Relaxed structures: CrIr3

A uniaxial stress strained CrIr3 along [111]. Positive strain is tensile. The atoms and the rest of the lattice relaxed, so that the only stress is the imposed one.

CrIr3 (Pm-3m), spin-polarized, relaxed in optB86b-vdW (VASP):
{"group": "Pm-3m", "cell": {"a": 3.804}, "sites": [["Cr", "1a", 0, 0, 0], ["Ir", "3c", 0, 0.5, 0.5]]}

CrIr3 (Pm-3m), spin-polarized, relaxed in vdW-DF (SIESTA):
{"group": "Pm-3m", "cell": {"a": 3.863}, "sites": [["Cr", "1a", 0, 0, 0], ["Ir", "3c", 0, 0.5, 0.5]]}

CrIr3 (Pm-3m), +1% uniaxial strain along [111], spin-polarized, relaxed in r2SCAN (our DFT code):
{"group": "R-3m", "cell": {"a": 5.374, "c": 6.658}, "sites": [["Cr", "3a", 0, 0, 0], ["Ir", "9e", 0, 0.5, 0]]}

CrIr3 (Pm-3m), +1% uniaxial strain along [111], spin-polarized, relaxed in PBEsol (our DFT code):
{"group": "R-3m", "cell": {"a": 5.333, "c": 6.607}, "sites": [["Cr", "3a", 0, 0, 0], ["Ir", "9e", 0, 0.5, 0]]}

CrIr3 (Pm-3m), +1% uniaxial strain along [111], spin-polarized, relaxed in optB86b-vdW (VASP):
{"group": "R-3m", "cell": {"a": 5.371, "c": 6.654}, "sites": [["Cr", "3a", 0, 0, 0], ["Ir", "9e", 0, 0.5, 0]]}

CrIr3 (Pm-3m), +2% uniaxial strain along [111], spin-polarized, relaxed in r2SCAN (our DFT code):
{"group": "R-3m", "cell": {"a": 5.366, "c": 6.724}, "sites": [["Cr", "3a", 0, 0, 0], ["Ir", "9e", 0, 0.5, 0]]}

CrIr3 (Pm-3m), +2% uniaxial strain along [111], spin-polarized, relaxed in PBEsol (our DFT code):
{"group": "R-3m", "cell": {"a": 5.325, "c": 6.673}, "sites": [["Cr", "3a", 0, 0, 0], ["Ir", "9e", 0, 0.5, 0]]}

CrIr3 (Pm-3m), +2% uniaxial strain along [111], spin-polarized, relaxed in optB86b-vdW (VASP):
{"group": "R-3m", "cell": {"a": 5.363, "c": 6.72}, "sites": [["Cr", "3a", 0, 0, 0], ["Ir", "9e", 0, 0.5, 0]]}

CrIr3 (Pm-3m), +3% uniaxial strain along [111], spin-polarized, relaxed in r2SCAN (our DFT code):
{"group": "R-3m", "cell": {"a": 5.359, "c": 6.79}, "sites": [["Cr", "3a", 0, 0, 0], ["Ir", "9e", 0, 0.5, 0]]}

CrIr3 (Pm-3m), +3% uniaxial strain along [111], spin-polarized, relaxed in PBEsol (our DFT code):
{"group": "R-3m", "cell": {"a": 5.318, "c": 6.738}, "sites": [["Cr", "3a", 0, 0, 0], ["Ir", "9e", 0, 0.5, 0]]}

CrIr3 (Pm-3m), +3% uniaxial strain along [111], spin-polarized, relaxed in optB86b-vdW (VASP):
{"group": "R-3m", "cell": {"a": 5.355, "c": 6.786}, "sites": [["Cr", "3a", 0, 0, 0], ["Ir", "9e", 0, 0.5, 0]]}

CrIr3 (Pm-3m), +3% uniaxial strain along [111], spin-polarized, relaxed in vdW-DF (SIESTA):
{"group": "R-3m", "cell": {"a": 5.438, "c": 6.891}, "sites": [["Cr", "3a", 0, 0, 0], ["Ir", "9e", 0, 0.5, 0]]}

CrIr3 (Pm-3m), +3% uniaxial strain along [111], other dimensions held, spin-polarized, relaxed in r2SCAN (our DFT code):
{"group": "R-3m", "cell": {"a": 5.383, "c": 6.79}, "sites": [["Cr", "3a", 0, 0, 0], ["Ir", "9e", 0, 0.5, 0]]}

CrIr3 (Pm-3m), +3% uniaxial strain along [111], other dimensions held, spin-polarized, relaxed in PBEsol (our DFT code):
{"group": "R-3m", "cell": {"a": 5.342, "c": 6.738}, "sites": [["Cr", "3a", 0, 0, 0], ["Ir", "9e", 0, 0.5, 0]]}

CrIr3 (Pm-3m), +3% uniaxial strain along [111], other dimensions held, spin-polarized, relaxed in optB86b-vdW (VASP):
{"group": "R-3m", "cell": {"a": 5.38, "c": 6.786}, "sites": [["Cr", "3a", 0, 0, 0], ["Ir", "9e", 0, 0.5, 0]]}
